Relaxed structures: MnN

In MnN, every Mn atom was replaced by Fe or Hf. Each began in the structure of MnN, and the atoms and the lattice relaxed within its symmetry.

MnN (I4/mmm), spin-polarized, relaxed in optB88-vdW (VASP):
{"group": "I4/mmm", "cell": {"a": 2.939, "c": 4.092}, "sites": [["Mn", "2a", 0, 0, 0], ["N", "2b", 0, 0, 0.5]]}

MnN (I4/mmm), spin-polarized, relaxed in HSE03 (our DFT code):
{"group": "I4/mmm", "cell": {"a": 3.0, "c": 4.192}, "sites": [["Mn", "2a", 0, 0, 0], ["N", "2b", 0, 0, 0.5]]}

MnN (I4/mmm), spin-polarized, relaxed in vdW-DF-cx (SIESTA):
{"group": "I4/mmm", "cell": {"a": 2.917, "c": 4.073}, "sites": [["Mn", "2a", 0, 0, 0], ["N", "2b", 0, 0, 0.5]]}

HfN (started in Fm-3m), relaxed in HSE03 (our DFT code):
{"group": "I4/mmm", "cell": {"a": 3.2, "c": 4.517}, "sites": [["Hf", "2a", 0, 0, 0], ["N", "2b", 0, 0, 0.5]]}

HfN (started in Fm-3m), relaxed in vdW-DF-cx (SIESTA):
{"group": "I4/mmm", "cell": {"a": 3.195, "c": 4.517}, "sites": [["Hf", "2a", 0, 0, 0], ["N", "2b", 0, 0, 0.5]]}
